Relaxed structures: Cu2InGaSe4

In Cu2InGaSe4, one Cu atom in 8 (site 1 of 2) was replaced by Mg, Ni or Cd. All runs used one cell of 32 atoms, in which the atoms and the lattice relaxed.

Ni substituting for Cu (site 1 of 2) in Cu2InGaSe4 (I-4), 1 in 8, spin-polarized, relaxed in PBEsol (VASP):
{"group": "I-4", "cell": {"a": 8.004, "c": 22.713}, "sites": [["Cu", "2a", 0, 0, 0], ["Cu", "2c", 0, 0.5, 0.25], ["Cu", "2d", 0, 0.5, 0.75], ["Cu", "8g", 0.2479, 0.7514, 0.3756], ["Ga", "4e", 0, 0, 0.2493], ["Ga", "4f", 0, 0.5, 0.0001], ["In", "8g", 0.2478, 0.2496, 0.3754], ["Ni", "2b", 0, 0, 0.5], ["Se", "8g", 0.017, 0.7533, 0.9403], ["Se", "8g", 0.0171, 0.2528, 0.6905], ["Se", "8g", 0.0179, 0.2544, 0.1898], ["Se", "8g", 0.0183, 0.7595, 0.4423]]}

Cd substituting for Cu (site 1 of 2) in Cu2InGaSe4 (I-4), 1 in 8, relaxed in PBEsol (VASP):
{"group": "I-4", "cell": {"a": 8.102, "c": 22.932}, "sites": [["Cd", "2b", 0, 0, 0.5], ["Cu", "2a", 0, 0, 0], ["Cu", "2c", 0, 0.5, 0.25], ["Cu", "2d", 0, 0.5, 0.75], ["Cu", "8g", 0.2411, 0.7512, 0.8728], ["Ga", "4e", 0, 0, 0.2515], ["Ga", "4f", 0, 0.5, 0.5023], ["In", "8g", 0.2416, 0.2478, 0.8719], ["Se", "8g", 0.0182, 0.7341, 0.4343], ["Se", "8g", 0.0182, 0.7555, 0.9407], ["Se", "8g", 0.0188, 0.2544, 0.6908], ["Se", "8g", 0.0192, 0.2512, 0.1925]]}
